Relaxed structures from a DFT study of interstitial Ti in Si3N4 (P31c)

They can include metastable forms and reference structures, such as a clean host or a free molecule. Learned potentials proposed many of the starting structures, and made any amorphous part.

A periodic cell (N48Si36Ti, charge -1, net moment 1 μB), relaxed in HSE06:
85
Lattice="3.8763 -6.7139 5.6197 -7.7525 0 5.6197 -3.8763 -6.7139 -5.6197" pbc="T T T"
N -3.828 -6.735 -4
N -3.34 -8.875 -2.615
N -6.308 -6.69 -2.597
N -2.62 -4.618 -2.61
N -8.781 -6.421 -1.287
N -1.038 -6.396 -1.274
N -5.572 -4.384 -1.282
N -1.192 -2.603 -1.308
N -1.745 -11.136 -1.221
N -5.163 -9.326 -1.155
Si -5.522 -6.108 -1.167
Si -2.578 -5.581 -1.166
Si -3.728 -8.384 -1.066
N -3.91 -6.666 -1.092
Si -1.368 -9.991 -0.02
Si -0.219 -7.265 -0.013
Si -7.986 -7.237 0.039
Si -5.202 -3.28 -0.001
Si -2.304 -2.872 0.005
Si -6.232 -9.661 0.082
N -2.627 -8.793 0.206
N -6.341 -6.716 0.221
N -2.667 -4.558 0.203
N -1.13 -10.78 1.532
N -0.999 -7.027 1.525
N -5.013 -4.092 1.54
N -1.725 -2.306 1.523
Si 0.325 -11.768 1.62
N -5.577 -9.021 1.594
Si -2.542 -7.813 1.642
Si -5.504 -7.262 1.64
N -8.78 -6.978 1.565
Si -1.576 -0.587 1.631
Si -10.255 -8.048 1.719
N -3.866 -6.689 1.669
Si -3.501 -4.976 1.667
Ti -7.898 -9.039 2.338
N -3.858 -11.207 2.502
N 0.11 -4.47 2.496
N -7.744 -4.437 2.501
Si -4.072 -12.9 2.804
Si -2.284 -10.532 2.798
Si -5.185 -10.17 2.835
Si -7.992 -6.096 2.821
Si -0.173 -6.121 2.792
Si -6.16 -3.813 2.815
Si 1.707 -3.597 2.84
Si -9.124 -3.433 2.803
Si -1.137 -3.32 2.835
N -6.531 -11.282 3.014
N -2.675 -8.85 3.012
N -6.361 -6.711 3.039
N 1.434 -6.738 3.03
N -2.519 -4.573 3.005
N -6.528 -2.138 3.026
N -0.997 -6.425 4.319
N -5.553 -4.403 4.33
Si -6.449 -12.312 4.443
N -5.006 -9.343 4.358
N -3.852 -6.703 4.444
Si 2.228 -6.127 4.444
Si -2.506 -5.577 4.403
Si -7.469 -1.695 4.423
Si -3.539 -8.406 4.451
Si -5.486 -6.13 4.457
N -7.753 -8.954 5.205
N -0.001 -8.953 5.29
N -3.93 -2.251 5.532
Si -6.181 -9.606 5.608
Si -0.2 -7.269 5.605
Si -5.312 -3.308 5.688
N -6.536 -11.289 5.819
N -2.608 -8.842 5.827
N -6.317 -6.769 5.819
N 1.436 -6.756 5.838
N -2.605 -4.638 5.842
N -6.59 -2.153 5.796
N -5.591 -9.038 7.138
N -1.011 -7.03 7.146
N -5.021 -4.305 7.072
Si -3.536 -5.107 7.209
Si -2.528 -7.871 7.254
Si -5.502 -7.302 7.263
N -3.849 -6.789 7.257
N -3.885 -6.706 10.042

A periodic cell (N48Si36Ti, charge -2), relaxed in HSE06:
85
Lattice="3.8763 -6.7139 5.6197 -7.7525 0 5.6197 -3.8763 -6.7139 -5.6197" pbc="T T T"
N -3.948 -6.836 -3.966
Si -3.298 -5.222 -4.024
N -2.57 -8.866 -2.571
N -6.343 -6.735 -2.578
N -2.713 -4.502 -2.529
N -1.694 -11.141 -1.263
N -4.994 -9.347 -1.286
N -5.545 -4.41 -1.287
N -1.206 -2.599 -1.294
Si -3.506 -8.418 -1.173
N -3.853 -6.726 -1.172
N -8.771 -6.437 -1.201
N -1.04 -6.323 -1.232
Si -5.487 -6.149 -1.192
Si -2.568 -5.559 -1.173
Si -1.276 -10.033 0.025
Si -6.157 -9.614 -0.015
Si -0.235 -7.206 -0.023
Si -5.231 -3.31 0.01
Si -2.333 -2.898 -0.007
N -2.594 -8.859 0.223
N -6.295 -6.676 0.197
N -2.706 -4.573 0.233
Si -8.005 -7.225 0.335
N -1.072 -10.853 1.524
N -5.566 -9.04 1.548
N -1.01 -7.042 1.542
N -9.44 -6.246 1.458
N -1.744 -2.355 1.539
Si -2.555 -7.854 1.632
Si -10.179 -7.835 1.59
Si -5.556 -7.258 1.634
N -3.87 -6.734 1.647
N -5.051 -4.113 1.555
Si -3.577 -5.032 1.65
Si -1.66 -0.617 1.652
Ti -7.776 -8.772 2.343
N -3.827 -11.235 2.514
N -7.765 -4.534 2.541
N 0.001 -4.491 2.502
Si -8.103 -6.337 2.693
Si -2.224 -10.575 2.77
Si -5.147 -10.187 2.805
Si -0.214 -6.181 2.816
Si -6.222 -3.879 2.834
Si 1.567 -3.845 2.841
Si -9.111 -3.478 2.816
Si -1.354 -3.455 2.806
Si -4.1 -12.922 2.891
N -6.468 -11.316 2.998
N -2.659 -8.882 3.01
N 1.431 -6.694 3.031
N -2.621 -4.624 3.031
N -6.586 -2.171 3.012
N -6.281 -6.716 3.084
N -5.012 -9.338 4.328
N -1.019 -6.427 4.346
Si -3.538 -8.429 4.437
N -5.528 -4.397 4.365
Si -7.471 -1.715 4.437
Si -6.41 -12.321 4.45
N -3.847 -6.73 4.483
Si 2.251 -6.154 4.473
Si -5.485 -6.132 4.467
Si -2.546 -5.611 4.45
N -7.76 -8.887 5.174
N -0.029 -8.961 5.327
N -3.835 -2.237 5.378
Si -6.202 -9.566 5.577
Si -0.238 -7.282 5.644
Si -5.233 -3.221 5.63
N -6.696 -11.189 5.689
N -2.623 -8.843 5.833
N 1.4 -6.772 5.834
N -2.635 -4.595 5.828
N -6.579 -2.167 5.8
N -6.323 -6.725 5.856
N -5.577 -9.042 7.131
N -1.037 -7.034 7.183
Si -3.531 -5.024 7.243
N -5.001 -4.06 7.189
Si -2.565 -7.863 7.266
Si -5.507 -7.312 7.265
N -3.874 -6.722 7.263
N -3.872 -6.719 10.057

A periodic cell (N48Si36Ti, charge -3, net moment 1 μB), relaxed in HSE06:
85
Lattice="3.8763 -6.7139 5.6197 -7.7525 0 5.6197 -3.8763 -6.7139 -5.6197" pbc="T T T"
N -3.847 -6.717 -3.948
N -2.684 -8.819 -2.681
N -6.268 -6.678 -2.598
N -2.682 -4.599 -2.483
N -2.172 -10.989 -1.298
N -4.985 -9.357 -1.283
N -8.628 -6.479 -1.269
N -1.109 -2.717 -1.256
Si -3.479 -8.45 -1.174
N -0.998 -6.44 -1.25
Si -5.462 -6.152 -1.171
N -5.604 -4.413 -1.185
N -3.846 -6.742 -1.125
Si -2.546 -5.602 -1.138
N -0.291 -11.595 -0.205
Si -7.901 -7.4 -0.059
Si -1.263 -10.14 0.003
Si -6.094 -9.65 0.015
Si -0.178 -7.337 0.029
Si -5.192 -3.261 0.023
Si -2.27 -2.907 0.004
N -2.542 -8.8 0.208
N -6.292 -6.779 0.227
Ti -8.68 -4.987 0.346
N -2.647 -4.593 0.268
Si 0.434 -11.682 1.449
N -5.517 -9.049 1.549
N -8.715 -7.026 1.496
N -5.026 -4.124 1.537
N -1.7 -2.292 1.534
Si -2.497 -7.863 1.637
Si -10.311 -7.793 1.574
N -0.977 -7.034 1.556
Si -1.577 -0.547 1.628
N -1.099 -10.656 1.714
Si -5.458 -7.323 1.656
N -3.839 -6.729 1.675
Si -3.543 -5.032 1.667
N -0.075 -4.467 2.317
N -7.787 -4.514 2.424
N -3.85 -11.176 2.575
Si 1.471 -3.805 2.745
Si -4.048 -12.877 2.838
Si -7.962 -6.214 2.85
Si -0.157 -6.133 2.802
Si -6.19 -3.856 2.784
Si -9.197 -3.465 2.808
Si -1.353 -3.429 2.785
Si -2.267 -10.503 2.876
Si -5.221 -10.168 2.883
N -6.517 -11.294 2.988
N -6.304 -6.696 3.029
N -6.504 -2.189 2.982
N -2.645 -8.813 3.062
N 1.478 -6.583 3.057
N -2.64 -4.575 3.053
N -0.986 -6.388 4.335
N -5.596 -4.421 4.325
N -4.991 -9.249 4.355
Si -7.422 -1.732 4.392
Si -3.533 -8.371 4.458
N -3.847 -6.675 4.458
Si -5.493 -6.154 4.476
Si -2.517 -5.585 4.452
Si -6.639 -12.154 4.575
Si 2.385 -5.917 4.571
N -7.689 -8.994 5.324
N 0.033 -8.951 5.318
N -3.811 -2.348 5.308
Si -0.155 -7.242 5.617
Si -5.22 -3.306 5.609
Si -6.125 -9.708 5.704
N -2.587 -8.804 5.841
N 1.461 -6.717 5.844
N -2.611 -4.599 5.843
N -6.447 -2.106 5.784
N -6.307 -6.726 5.859
N -5.053 -4.117 7.131
N -5.518 -8.943 7.23
N -0.977 -7.013 7.156
N -3.833 -6.693 7.204
Si -2.524 -7.813 7.271
Si -5.474 -7.236 7.325
Si -3.546 -5.003 7.252
N -3.855 -6.832 9.872

A periodic cell (N48Si36Ti, charge -4, net moment 2 μB), relaxed in HSE06:
85
Lattice="3.8763 -6.7139 5.6197 -7.7525 0 5.6197 -3.8763 -6.7139 -5.6197" pbc="T T T"
N -3.868 -6.736 -3.929
N -2.693 -8.816 -2.696
N -6.276 -6.672 -2.597
N -2.708 -4.583 -2.442
N -2.183 -10.978 -1.302
N -4.977 -9.359 -1.29
N -8.62 -6.508 -1.255
N -1.12 -2.716 -1.257
Si -3.471 -8.449 -1.183
N -0.996 -6.457 -1.243
Si -5.455 -6.152 -1.173
N -5.587 -4.415 -1.19
N -3.838 -6.745 -1.121
Si -2.54 -5.603 -1.126
N -0.315 -11.603 -0.211
Si -7.874 -7.415 -0.055
Si -1.244 -10.137 0.003
Si -6.086 -9.649 0.008
Si -0.16 -7.363 0.027
Si -5.213 -3.26 0.019
Si -2.281 -2.912 -0.001
N -2.528 -8.792 0.199
N -6.26 -6.809 0.219
N -2.642 -4.597 0.286
Ti -8.761 -5.1 0.456
Si 0.441 -11.704 1.438
N -5.512 -9.058 1.536
N -8.658 -7.13 1.534
N -5.037 -4.125 1.537
N -1.717 -2.294 1.531
Si -2.485 -7.862 1.632
Si -10.304 -7.779 1.556
N -0.966 -7.035 1.552
Si -1.593 -0.549 1.631
N -1.109 -10.662 1.711
Si -5.448 -7.336 1.663
N -3.829 -6.73 1.681
Si -3.55 -5.029 1.674
N -0.074 -4.463 2.306
N -7.807 -4.528 2.451
N -3.859 -11.162 2.605
Si 1.472 -3.796 2.739
Si -0.156 -6.128 2.795
Si -6.211 -3.867 2.782
Si -9.222 -3.468 2.798
Si -1.35 -3.424 2.778
Si -4.059 -12.867 2.861
Si -2.265 -10.501 2.878
Si -5.232 -10.148 2.903
Si -7.956 -6.234 2.858
N -6.518 -11.296 3
N -6.29 -6.669 3.018
N -6.517 -2.195 2.97
N -2.623 -8.806 3.06
N 1.476 -6.571 3.052
N -2.639 -4.565 3.055
N -5.058 -9.06 4.247
N -0.98 -6.379 4.332
N -5.599 -4.417 4.324
Si -3.543 -8.342 4.43
Si -7.435 -1.733 4.382
N -3.831 -6.644 4.462
Si -5.485 -6.154 4.473
Si -2.505 -5.569 4.457
Si -6.65 -12.166 4.602
Si 2.374 -5.913 4.566
N -7.652 -9.015 5.338
N 0.021 -8.952 5.326
N -3.801 -2.362 5.284
Si -0.165 -7.241 5.623
Si -5.219 -3.301 5.601
Si -6.017 -9.733 5.663
N -2.595 -8.785 5.82
N 1.449 -6.716 5.843
N -6.45 -2.105 5.771
N -6.303 -6.712 5.86
N -2.592 -4.596 5.851
N -5.047 -4.107 7.126
N -5.512 -8.929 7.237
N -0.984 -7.007 7.163
N -3.833 -6.682 7.2
Si -2.534 -7.811 7.263
Si -5.473 -7.232 7.323
Si -3.538 -4.995 7.257
N -3.878 -6.839 9.857

A periodic cell (N48Si36Ti, charge +4), relaxed in HSE06:
85
Lattice="3.8763 -6.7139 5.6197 -7.7525 0 5.6197 -3.8763 -6.7139 -5.6197" pbc="T T T"
N -3.855 -6.731 -3.97
N -6.322 -6.696 -2.596
N -2.587 -4.638 -2.606
N -2.45 -8.87 -2.547
N -1.654 -11.117 -1.294
N -4.991 -9.344 -1.286
N -8.799 -6.369 -1.284
N -1.049 -6.446 -1.297
N -5.548 -4.403 -1.286
N -1.17 -2.605 -1.286
Si -3.531 -8.413 -1.152
N -3.87 -6.733 -1.172
Si -5.496 -6.131 -1.185
Si -2.584 -5.589 -1.159
Si -6.2 -9.615 -0.066
Si -7.959 -7.28 -0.067
Si -1.395 -10.025 0.014
Si -0.232 -7.213 0.013
Si -5.225 -3.278 0.001
Si -2.307 -2.888 0.001
N -2.622 -8.839 0.232
N -6.339 -6.733 0.2
N -2.666 -4.584 0.218
N -1.125 -10.775 1.535
N -1.018 -7.07 1.533
N -5.054 -4.124 1.528
N -1.659 -2.317 1.528
N -5.799 -9.025 1.609
Si -10.337 -7.873 1.611
Si -5.528 -7.262 1.612
N -8.671 -7.229 1.611
N -3.903 -6.73 1.649
Si -3.573 -5.014 1.635
Si -1.631 -0.589 1.636
Si 0.322 -11.734 1.657
Si -2.572 -7.845 1.657
N -3.865 -11.207 2.469
N -7.749 -4.457 2.467
N -0.024 -4.483 2.467
Si -4.082 -12.899 2.795
Si -2.29 -10.545 2.819
Si -5.142 -10.159 2.816
Si -0.236 -6.177 2.819
Si -8.019 -6.084 2.813
Si 1.523 -3.907 2.815
Si -6.174 -3.798 2.795
Si -9.11 -3.424 2.818
Si -1.381 -3.449 2.795
Ti -7.77 -8.944 3.008
N -2.723 -8.872 3.015
N 1.43 -6.636 3.013
N -2.64 -4.611 3.023
N -6.55 -2.127 3.024
N -6.602 -11.125 3.073
N -6.455 -6.873 3.071
N -5.054 -9.303 4.326
N -1.04 -6.427 4.333
N -5.597 -4.44 4.334
N -3.897 -6.716 4.448
Si -2.563 -5.608 4.435
Si -7.453 -1.695 4.435
Si -6.458 -12.282 4.466
Si -3.548 -8.402 4.462
Si -5.521 -6.169 4.467
Si 2.25 -6.159 4.462
N -7.756 -8.953 5.065
N -3.878 -2.241 5.211
N -0.002 -8.954 5.331
Si -6.131 -9.626 5.63
Si -0.228 -7.269 5.621
Si -5.227 -3.257 5.553
N -2.636 -8.832 5.84
N 1.421 -6.733 5.839
N -2.662 -4.576 5.82
N -6.51 -2.126 5.82
N -6.546 -11.281 5.851
N -6.345 -6.743 5.851
N -1.046 -6.994 7.147
N -5.617 -9.017 7.151
Si -3.524 -5.015 7.233
N -4.916 -3.897 7.23
Si -2.557 -7.831 7.256
Si -5.509 -7.284 7.277
N -3.879 -6.688 7.269
N -3.869 -6.701 10.069

A periodic cell (N48Si36Ti, charge -4), relaxed in HSE06:
85
Lattice="3.8763 -6.7139 5.6197 -7.7525 0 5.6197 -3.8763 -6.7139 -5.6197" pbc="T T T"
N -3.859 -6.72 -3.925
N -2.708 -8.818 -2.687
N -6.271 -6.669 -2.614
N -2.693 -4.606 -2.448
N -8.649 -6.51 -1.351
N -2.151 -10.981 -1.298
N -4.993 -9.353 -1.278
N -1.105 -2.733 -1.252
Si -3.484 -8.448 -1.173
N -0.998 -6.448 -1.224
Si -5.479 -6.151 -1.175
N -5.618 -4.411 -1.194
N -3.859 -6.743 -1.112
Si -2.547 -5.611 -1.117
N -0.271 -11.606 -0.209
Si -7.963 -7.365 -0.065
Si -1.223 -10.142 0.002
Si -6.115 -9.629 0.017
Si -0.16 -7.358 0.037
Si -5.207 -3.264 0.017
Si -2.271 -2.916 0
N -2.527 -8.797 0.198
N -6.319 -6.768 0.222
N -2.647 -4.597 0.286
Ti -8.67 -5.045 0.356
Si 0.462 -11.695 1.44
N -5.531 -9.045 1.55
N -5.031 -4.12 1.538
N -1.712 -2.293 1.532
Si -2.498 -7.861 1.629
Si -10.307 -7.77 1.571
N -8.685 -7.098 1.571
N -0.974 -7.037 1.559
Si -1.58 -0.546 1.623
N -1.099 -10.665 1.71
Si -5.477 -7.319 1.652
N -3.847 -6.729 1.673
Si -3.552 -5.031 1.673
N -0.077 -4.459 2.323
N -3.855 -11.165 2.546
N -7.786 -4.523 2.464
Si 1.471 -3.796 2.747
Si -4.048 -12.867 2.793
Si -0.157 -6.127 2.796
Si -6.198 -3.856 2.789
Si -9.207 -3.482 2.8
Si -1.355 -3.421 2.787
Si -2.272 -10.5 2.86
Si -5.235 -10.173 2.898
Si -7.966 -6.222 2.87
N -6.521 -11.306 2.993
N -6.295 -6.682 3.035
N -6.501 -2.186 2.973
N -2.636 -8.807 3.057
N 1.476 -6.562 3.055
N -2.644 -4.567 3.055
N -4.996 -9.216 4.331
N -0.986 -6.379 4.328
N -5.589 -4.412 4.331
Si -3.537 -8.366 4.446
Si -7.429 -1.734 4.383
N -3.841 -6.666 4.454
Si -5.488 -6.148 4.48
Si -2.517 -5.575 4.455
Si -6.583 -12.2 4.614
Si 2.405 -5.913 4.569
N -7.642 -9.01 5.348
N 0.03 -8.962 5.309
N -3.824 -2.322 5.304
Si -0.153 -7.248 5.596
Si -5.218 -3.292 5.61
Si -6.046 -9.767 5.734
N -2.583 -8.79 5.827
N 1.461 -6.721 5.833
N -2.624 -4.584 5.839
N -6.442 -2.086 5.777
N -6.301 -6.713 5.865
N -0.98 -7.011 7.12
N -5.056 -4.105 7.131
N -3.831 -6.686 7.193
N -5.528 -8.925 7.267
Si -2.527 -7.809 7.261
Si -5.473 -7.231 7.331
Si -3.548 -4.996 7.258
N -3.866 -6.843 9.85

A periodic cell (N48Si36Ti, charge +1, net moment 1 μB), relaxed in HSE06:
85
Lattice="3.8763 -6.7139 5.6197 -7.7525 0 5.6197 -3.8763 -6.7139 -5.6197" pbc="T T T"
N -3.887 -6.71 -3.979
N -2.616 -8.859 -2.586
N -6.328 -6.71 -2.587
N -2.624 -4.605 -2.596
N -1.715 -11.133 -1.262
N -5.039 -9.333 -1.274
N -8.786 -6.413 -1.275
N -5.547 -4.397 -1.285
N -1.172 -2.61 -1.284
Si -3.56 -8.414 -1.166
N -3.873 -6.717 -1.17
N -1.041 -6.373 -1.25
Si -5.497 -6.13 -1.18
Si -2.576 -5.575 -1.157
Si -1.355 -9.99 -0.013
Si -6.16 -9.64 0.024
Si -0.23 -7.264 -0.008
Si -7.965 -7.241 0.017
Si -5.222 -3.277 0.003
Si -2.307 -2.882 0.003
N -2.624 -8.826 0.212
N -6.325 -6.719 0.206
N -2.687 -4.565 0.224
N -1.139 -10.781 1.523
N -1.019 -7.053 1.529
N -5.052 -4.104 1.534
N -1.679 -2.319 1.536
Si 0.314 -11.722 1.643
N -5.545 -9.036 1.559
Si -10.352 -7.845 1.627
Si -2.566 -7.838 1.64
Si -5.515 -7.28 1.626
N -8.788 -7.042 1.564
N -3.882 -6.711 1.644
Si -3.574 -5.01 1.643
Si -1.638 -0.587 1.641
Ti -7.711 -8.948 2.449
N -3.844 -11.217 2.498
N -7.76 -4.467 2.499
N -0.027 -4.49 2.503
Si -4.087 -12.897 2.815
Si -2.282 -10.538 2.808
Si -5.152 -10.177 2.826
Si -0.23 -6.182 2.808
Si -8.008 -6.132 2.84
Si 1.535 -3.866 2.829
Si -6.191 -3.815 2.804
Si -9.114 -3.43 2.808
Si -1.369 -3.447 2.815
N -6.524 -11.248 3.044
N -2.687 -8.862 3.017
N -6.379 -6.758 3.039
N 1.422 -6.679 3.022
N -2.647 -4.599 3.031
N -6.55 -2.132 3.025
N -1.037 -6.433 4.331
N -5.575 -4.411 4.335
N -5.011 -9.347 4.351
N -3.89 -6.722 4.446
Si -2.563 -5.614 4.434
Si -7.453 -1.696 4.439
Si -6.441 -12.299 4.455
Si -3.549 -8.416 4.457
Si -5.517 -6.153 4.452
Si 2.237 -6.15 4.459
N -7.752 -8.954 5.178
N -0.002 -8.953 5.32
N -3.877 -2.246 5.47
Si -6.174 -9.604 5.61
Si -0.233 -7.272 5.622
Si -5.261 -3.292 5.621
N -6.547 -11.286 5.838
N -2.619 -8.823 5.838
N 1.413 -6.751 5.84
N -6.338 -6.746 5.836
N -2.652 -4.604 5.819
N -6.521 -2.118 5.826
N -5.59 -9.022 7.145
N -1.031 -7.014 7.157
Si -3.538 -4.996 7.246
N -5.041 -4.083 7.181
Si -2.561 -7.829 7.26
Si -5.505 -7.287 7.262
N -3.874 -6.7 7.267
N -3.878 -6.707 10.073

A periodic cell (N48Si36Ti, charge +4), relaxed in DD-RSH-CAM:
85
Lattice="3.8763 -6.7139 5.6197 -7.7525 0 5.6197 -3.8763 -6.7139 -5.6197" pbc="T T T"
N -3.854 -6.731 -3.975
N -2.453 -8.872 -2.55
N -6.318 -6.685 -2.604
N -2.582 -4.645 -2.614
N -1.658 -11.12 -1.291
N -4.993 -9.343 -1.282
N -8.798 -6.371 -1.28
N -1.05 -6.441 -1.294
N -5.549 -4.402 -1.286
N -1.172 -2.607 -1.285
Si -3.532 -8.411 -1.152
N -3.87 -6.732 -1.176
Si -5.495 -6.13 -1.188
Si -2.586 -5.588 -1.162
Si -6.202 -9.616 -0.062
Si -7.956 -7.281 -0.063
Si -1.396 -10.025 0.01
Si -0.233 -7.212 0.009
Si -5.224 -3.277 0.004
Si -2.308 -2.887 0.004
N -2.613 -8.831 0.225
N -6.335 -6.745 0.194
N -2.679 -4.58 0.212
N -1.126 -10.772 1.532
N -1.015 -7.071 1.531
N -5.057 -4.124 1.531
N -1.659 -2.319 1.531
N -5.81 -9.026 1.619
Si -10.337 -7.873 1.611
Si -5.528 -7.262 1.611
N -8.664 -7.238 1.621
N -3.904 -6.731 1.645
Si -3.575 -5.014 1.632
Si -1.629 -0.591 1.634
Si 0.32 -11.734 1.653
Si -2.571 -7.843 1.654
N -3.867 -11.205 2.486
N -7.749 -4.459 2.484
N -0.022 -4.482 2.484
Si -4.081 -12.897 2.799
Si -2.292 -10.544 2.82
Si -5.143 -10.16 2.824
Si -0.235 -6.177 2.82
Si -8.018 -6.085 2.822
Si 1.522 -3.906 2.823
Si -6.176 -3.798 2.799
Si -1.38 -3.451 2.799
Si -9.11 -3.426 2.819
Ti -7.77 -8.944 3
N -2.731 -8.873 3.007
N 1.433 -6.629 3.006
N -2.633 -4.62 3.016
N -6.561 -2.129 3.017
N -6.598 -11.128 3.07
N -6.454 -6.868 3.068
N -5.049 -9.305 4.328
N -1.038 -6.427 4.334
N -5.595 -4.438 4.339
N -3.896 -6.716 4.444
Si -2.563 -5.61 4.432
Si -7.455 -1.695 4.432
Si -6.459 -12.284 4.466
Si -3.546 -8.401 4.459
Si -5.519 -6.169 4.467
Si 2.25 -6.162 4.459
N -7.756 -8.953 5.053
N -3.878 -2.241 5.23
N -0.002 -8.954 5.346
Si -6.131 -9.626 5.626
Si -0.227 -7.271 5.624
Si -5.227 -3.254 5.557
N -6.557 -11.277 5.845
N -2.627 -8.822 5.834
N -6.343 -6.755 5.845
N 1.424 -6.746 5.833
N -2.675 -4.575 5.814
N -6.502 -2.116 5.814
N -5.619 -9.02 7.149
N -1.044 -6.992 7.151
Si -3.524 -5.015 7.232
N -4.912 -3.886 7.24
Si -2.556 -7.829 7.253
Si -5.508 -7.286 7.273
N -3.88 -6.686 7.265
N -3.869 -6.701 10.065

A periodic cell (N48Si36Ti, charge +3, net moment 1 μB), relaxed in DD-RSH-CAM:
85
Lattice="3.8763 -6.7139 5.6197 -7.7525 0 5.6197 -3.8763 -6.7139 -5.6197" pbc="T T T"
N -3.865 -6.721 -3.978
N -2.529 -8.871 -2.569
N -6.319 -6.693 -2.598
N -2.595 -4.633 -2.61
N -1.682 -11.123 -1.28
N -5.007 -9.343 -1.279
N -8.791 -6.385 -1.277
N -1.04 -6.406 -1.277
N -5.55 -4.403 -1.285
N -1.172 -2.608 -1.284
Si -3.54 -8.413 -1.163
N -3.869 -6.727 -1.174
Si -5.494 -6.133 -1.184
Si -2.577 -5.584 -1.161
Si -1.374 -10.009 0.001
Si -6.19 -9.617 -0.042
Si -7.96 -7.271 -0.04
Si -0.229 -7.234 0.003
Si -5.225 -3.278 0.003
Si -2.31 -2.885 0.004
N -2.616 -8.829 0.216
N -6.33 -6.745 0.199
N -2.686 -4.574 0.214
N -1.129 -10.773 1.53
N -1.014 -7.069 1.532
N -5.056 -4.117 1.533
N -1.665 -2.319 1.532
Si 0.319 -11.728 1.647
N -5.751 -9.026 1.606
Si -10.346 -7.862 1.619
Si -2.565 -7.846 1.646
Si -5.513 -7.258 1.619
N -8.69 -7.196 1.612
N -3.889 -6.725 1.643
Si -3.574 -5.011 1.635
Si -1.632 -0.589 1.635
N -3.853 -11.214 2.487
N -7.754 -4.452 2.485
N -0.026 -4.489 2.488
Si -4.081 -12.902 2.804
Si -2.286 -10.543 2.815
Si -5.139 -10.178 2.819
Si -0.234 -6.182 2.817
Si -8.009 -6.085 2.829
Si 1.517 -3.893 2.828
Si -6.181 -3.802 2.803
Si -1.376 -3.451 2.803
Si -9.115 -3.425 2.816
Ti -7.734 -8.951 2.885
N -2.724 -8.872 3.007
N 1.429 -6.644 3.009
N -2.637 -4.613 3.02
N -6.561 -2.13 3.018
N -6.56 -11.19 3.057
N -6.42 -6.805 3.055
N -5.05 -9.321 4.329
N -1.04 -6.426 4.335
N -5.588 -4.424 4.341
N -3.894 -6.718 4.445
Si -2.565 -5.608 4.434
Si -7.454 -1.695 4.435
Si -6.453 -12.294 4.459
Si -3.556 -8.408 4.455
Si -5.518 -6.157 4.459
Si 2.244 -6.154 4.458
N -7.753 -8.952 5.098
N -0.005 -8.954 5.342
N -3.876 -2.241 5.284
Si -6.156 -9.619 5.625
Si -0.23 -7.271 5.624
Si -5.233 -3.261 5.576
N -6.552 -11.284 5.839
N -2.628 -8.823 5.83
N 1.421 -6.751 5.833
N -6.338 -6.75 5.839
N -2.676 -4.579 5.818
N -6.504 -2.112 5.818
N -5.614 -9.021 7.15
N -1.043 -7.001 7.153
Si -3.528 -5.026 7.24
N -4.938 -3.927 7.23
Si -2.561 -7.834 7.252
Si -5.513 -7.289 7.267
N -3.883 -6.698 7.261
N -3.875 -6.705 10.066

A periodic cell (N48Si36Ti, charge +2, net moment 2 μB), relaxed in DD-RSH-CAM:
85
Lattice="3.8763 -6.7139 5.6197 -7.7525 0 5.6197 -3.8763 -6.7139 -5.6197" pbc="T T T"
N -3.878 -6.713 -3.98
N -2.589 -8.87 -2.585
N -6.325 -6.699 -2.596
N -2.604 -4.623 -2.609
N -1.704 -11.126 -1.271
N -5.024 -9.338 -1.276
N -8.787 -6.399 -1.276
N -1.031 -6.395 -1.27
N -5.549 -4.403 -1.281
N -1.171 -2.607 -1.281
Si -3.55 -8.415 -1.169
N -3.87 -6.723 -1.174
Si -5.496 -6.134 -1.183
Si -2.57 -5.584 -1.164
Si -1.359 -9.995 -0.004
Si -6.172 -9.621 -0.012
Si -7.971 -7.251 -0.01
Si -0.225 -7.259 -0.003
Si -5.221 -3.279 0.005
Si -2.308 -2.883 0.005
N -2.621 -8.826 0.211
N -6.328 -6.743 0.202
N -2.686 -4.57 0.213
N -1.139 -10.78 1.528
N -1.015 -7.058 1.529
N -5.049 -4.111 1.535
N -1.674 -2.32 1.537
Si 0.315 -11.722 1.64
N -5.656 -9.027 1.588
Si -10.35 -7.847 1.623
Si -2.558 -7.844 1.641
Si -5.5 -7.261 1.624
N -8.742 -7.099 1.589
N -3.878 -6.719 1.64
Si -3.569 -5.01 1.636
Si -1.635 -0.588 1.636
N -3.848 -11.212 2.494
N -0.034 -4.495 2.494
N -7.753 -4.442 2.494
Ti -7.757 -8.953 2.703
Si -4.085 -12.893 2.809
Si -2.284 -10.541 2.814
Si -5.146 -10.177 2.828
Si -0.236 -6.184 2.815
Si -8.001 -6.084 2.829
Si 1.512 -3.887 2.828
Si -6.178 -3.806 2.808
Si -1.372 -3.45 2.81
Si -9.115 -3.423 2.815
N -6.534 -11.235 3.034
N -2.704 -8.867 3.011
N -6.39 -6.755 3.035
N 1.424 -6.658 3.011
N -2.641 -4.606 3.024
N -6.547 -2.13 3.025
N -5.024 -9.342 4.348
N -1.039 -6.427 4.338
N -5.575 -4.412 4.343
N -3.889 -6.72 4.445
Si -2.565 -5.607 4.437
Si -7.451 -1.694 4.437
Si -6.447 -12.296 4.45
Si -3.553 -8.415 4.455
Si -5.514 -6.15 4.451
Si 2.239 -6.15 4.456
N -7.755 -8.955 5.146
N -0.002 -8.955 5.335
N -3.878 -2.241 5.393
Si -6.174 -9.607 5.617
Si -0.232 -7.274 5.625
Si -5.247 -3.279 5.609
N -6.556 -11.285 5.83
N -2.618 -8.823 5.831
N 1.418 -6.756 5.832
N -6.335 -6.75 5.83
N -2.677 -4.583 5.823
N -6.508 -2.111 5.822
N -5.604 -9.025 7.149
N -1.036 -7.006 7.156
Si -3.54 -5.042 7.243
N -4.991 -4.022 7.209
Si -2.555 -7.839 7.255
Si -5.516 -7.295 7.26
N -3.881 -6.718 7.26
N -3.876 -6.705 10.065
